Monoclinic Mg4SbPN6 from first principles

This crystal was built from Mg2PN3 (Cmc21) by replacing 50% of the P by As in an ordered pattern, then replacing As by Sb.

We optimised the atoms and lattice with plane-wave r2SCAN in our DFT code, keeping the symmetry. We then ran the hybrid HSE06 (our DFT code) on the result. For comparison we relaxed it with PBEsol (our DFT code).

Computing times, on virtual CPUs of a shared AMD EPYC server
Method | k-points | One run
r2SCAN (our DFT code) | 5×5×5 | 50 s on 1 CPU
PBEsol (our DFT code) | 5×5×5 | 37 s on 1 CPU
LAK (VASP) | 5×5×5 | not given
RS-DDH (our DFT code) | 3×3×3 | 64 s on 1 CPU
HSE06 (our DFT code) | 3×3×3 | 61 s on 1 CPU
RPA@r2SCAN (VASP) | n/a | not given
One run is the wall time to compute the 12-atom cell from scratch, at fixed geometry with those k-points, plus any analysis of its bands, orbitals and charges, which differs between methods. One run of RS-DDH (our DFT code) leaves out the run for its permittivity. Semilocal runs correct the energies, forces and stresses of HSE06 (our DFT code) for a coarse k-mesh, and a single run's time leaves them out. The RPA's time for a cell covers about twenty starts of its program, on the primitive cell and several k-meshes, which count as one run.

Spin-orbit coupling is left out of the properties listed below, though the crystal holds Sb. The formation energy's elemental references include orthorhombic P. The HSE06 k-mesh is coarse, which can put its gap about 0.05 eV off.

Property | r2SCAN | HSE06 | PBEsol
Band gap (eV) | 2.67 | 3.51 | 2.09
Formation energy (eV/atom) | −0.800 | n/a | −0.713
Volume per atom (Å³) | 12.16 | n/a | 12.20
Mean static permittivity | 8.9 | n/a | 9.5
Bulk modulus (GPa) | n/a | n/a | 135
Harmonic-mean electron mass (m_e) | 0.332 | 0.328 | 0.309

In r2SCAN the gap is indirect; the valence edge is mainly N p; the conduction edge is mainly N s and Mg s. The cohesive energies that follow leave out zero-point motion and spin-orbit coupling. Auxiliary-field quantum Monte Carlo (AFQMC, in our DFT code with VASP) gives a cohesive energy of 4.27 ± 0.07 eV/atom at the r2SCAN geometry, while PBEsol gives 4.57, r2SCAN gives 4.25, Hartree-Fock gives 2.23 and the RPA on Hartree-Fock's orbitals gives 3.85.

At 0 K, r2SCAN finds no imaginary vibration at the zone centre. The RPA's numerical error is about 5 meV per atom in a crystal with a clear gap and 15 in one without, or at times three times that, so it doesn't resolve smaller differences. In RPA@r2SCAN (VASP), at the r2SCAN geometry, this crystal's formation energy from the elements is −0.748 eV/atom.

{"space_group": "Cm (No. 8)", "abc_angstrom": [5.774, 9.965, 5.075], "angles": [90, 90.32, 90], "sites": [["N", "2a", 0.6117, 0, 0.0842], ["N", "2a", 0.3436, 0, 0.6472], ["N", "4b", 0.324, 0.3369, 0.5716], ["N", "4b", 0.1975, 0.1378, 0.0729], ["Mg", "4b", 0.3431, 0.3272, 0.9823], ["Mg", "4b", 0.1655, 0.1615, 0.481], ["Sb", "2a", 0.6588, 0, 0.4836], ["P", "2a", 0.3257, 0, 0.9821]]}